Relaxed structures: CuInSn

Hydrostatic pressure was applied to CuInSn. The atoms and the lattice relaxed at each pressure.

CuInSn (P4mm), unstable to distortion according to a learned potential, relaxed in optB88-vdW (VASP):
{"group": "P4mm", "cell": {"a": 3.259, "c": 12.337}, "sites": [["Cu", "1b", 0.5, 0.5, 0.5181], ["Cu", "1b", 0.5, 0.5, 0.8158], ["In", "1a", 0, 0, 0.9532], ["In", "1b", 0.5, 0.5, 0.1631], ["Sn", "1a", 0, 0, 0.3799], ["Sn", "1a", 0, 0, 0.6699]]}

CuInSn (P4mm), unstable to distortion according to a learned potential, relaxed in SCAN (VASP):
{"group": "P4mm", "cell": {"a": 3.178, "c": 12.248}, "sites": [["Cu", "1b", 0.5, 0.5, 0.5154], ["Cu", "1b", 0.5, 0.5, 0.8176], ["In", "1a", 0, 0, 0.9548], ["In", "1b", 0.5, 0.5, 0.163], ["Sn", "1a", 0, 0, 0.379], ["Sn", "1a", 0, 0, 0.6702]]}

CuInSn (P4mm), at 1 GPa, relaxed in PBEsol (GPAW):
{"group": "P4mm", "cell": {"a": 3.165, "c": 11.951}, "sites": [["Cu", "1b", 0.5, 0.5, 0.5175], ["Cu", "1b", 0.5, 0.5, 0.8181], ["In", "1a", 0, 0, 0.9572], ["In", "1b", 0.5, 0.5, 0.1624], ["Sn", "1a", 0, 0, 0.375], ["Sn", "1a", 0, 0, 0.6698]]}

CuInSn (P4mm), at 1 GPa, relaxed in SCAN (VASP):
{"group": "P4mm", "cell": {"a": 3.167, "c": 12.143}, "sites": [["Cu", "1b", 0.5, 0.5, 0.5165], ["Cu", "1b", 0.5, 0.5, 0.8186], ["In", "1a", 0, 0, 0.9551], ["In", "1b", 0.5, 0.5, 0.1619], ["Sn", "1a", 0, 0, 0.3777], ["Sn", "1a", 0, 0, 0.6702]]}

CuInSn (P4mm), at 2 GPa, relaxed in PBEsol (GPAW):
{"group": "P4mm", "cell": {"a": 3.151, "c": 11.892}, "sites": [["Cu", "1b", 0.5, 0.5, 0.5172], ["Cu", "1b", 0.5, 0.5, 0.8185], ["In", "1a", 0, 0, 0.9581], ["In", "1b", 0.5, 0.5, 0.1624], ["Sn", "1a", 0, 0, 0.374], ["Sn", "1a", 0, 0, 0.6698]]}

CuInSn (P4mm), at 2 GPa, relaxed in SCAN (VASP):
{"group": "P4mm", "cell": {"a": 3.153, "c": 12.102}, "sites": [["Cu", "1b", 0.5, 0.5, 0.5178], ["Cu", "1b", 0.5, 0.5, 0.818], ["In", "1a", 0, 0, 0.9555], ["In", "1b", 0.5, 0.5, 0.161], ["Sn", "1a", 0, 0, 0.3774], ["Sn", "1a", 0, 0, 0.6703]]}

CuInSn (started in P4mm), at 4 GPa, relaxed in PBEsol (GPAW):
{"group": "Pmm2", "cell": {"a": 3.125, "b": 3.127, "c": 11.789}, "sites": [["Cu", "1d", 0.5, 0.5, 0.5168], ["Cu", "1d", 0.5, 0.5, 0.8191], ["In", "1a", 0, 0, 0.9596], ["In", "1d", 0.5, 0.5, 0.1623], ["Sn", "1a", 0, 0, 0.3725], ["Sn", "1a", 0, 0, 0.6697]]}

CuInSn (started in P4mm), at 4 GPa, relaxed in optB88-vdW (VASP):
{"group": "Pmm2", "cell": {"a": 3.19, "b": 3.194, "c": 12.015}, "sites": [["Cu", "1d", 0.5, 0.5, 0.1815], ["Cu", "1d", 0.5, 0.5, 0.4832], ["In", "1a", 0, 0, 0.042], ["In", "1d", 0.5, 0.5, 0.8372], ["Sn", "1a", 0, 0, 0.3303], ["Sn", "1a", 0, 0, 0.6258]]}

CuInSn (started in P4mm), at 4 GPa, relaxed in SCAN (VASP):
{"group": "Pmm2", "cell": {"a": 3.129, "b": 3.13, "c": 11.945}, "sites": [["Cu", "1d", 0.5, 0.5, 0.5158], ["Cu", "1d", 0.5, 0.5, 0.8183], ["In", "1a", 0, 0, 0.9581], ["In", "1d", 0.5, 0.5, 0.1616], ["Sn", "1a", 0, 0, 0.3755], ["Sn", "1a", 0, 0, 0.6707]]}
